Relaxed structures: SrCaAl4Si4

The amount of In in SrCaAl4Si4 was varied, by putting it in place of one Al atom (site 2 of 2) in cells of 20 and 10 atoms. In each cell the atoms and the lattice relaxed.

In substituting for Al (site 2 of 2) in SrCaAl4Si4 (P2/m), 12.5% In, relaxed in PBE (GPAW):
20
Lattice="-4.2166 -7.2953 0.0032 4.2166 -7.2953 0.0032 -4.2166 -0.0048 7.3157" pbc="T T T"
Sr -2.099 -10.938 0.011
Sr 2.099 -10.938 0.011
Ca 0 -7.301 0.012
Si -2.21 -6.171 1.924
Si 2.21 -6.171 1.924
Si 0 -2.293 1.986
Si 0 -9.705 2.05
In 0 -4.876 2.582
Al -4.217 -4.874 2.727
Al -2.104 -8.511 2.788
Al -2.112 -1.216 2.785
Al -2.097 -13.388 4.578
Al -4.217 -9.707 4.622
Al 0 -9.718 4.648
Al -2.12 -6.093 4.575
Si -4.217 -12.182 5.344
Si -4.217 -4.888 5.324
Si -6.32 -8.487 5.38
Si -2.113 -8.487 5.38
Ca 0 -7.299 7.254

In substituting for Al (site 2 of 2) in SrCaAl4Si4 (P2/m), 25% In, relaxed in PBE (GPAW):
10
Lattice="-4.261 0 0 0 -7.3445 0.0022 0 -0.004 7.3216" pbc="T T T"
Sr -2.13 -3.66 0.011
Si -2.13 -6.277 1.889
Si 0 -2.314 2.02
In 0 -4.91 2.606
Al -2.13 -1.235 2.806
Al -2.13 -6.135 4.605
Al 0 -2.42 4.652
Si 0 -4.915 5.367
Si -2.13 -1.199 5.385
Ca 0 -0.006 7.277
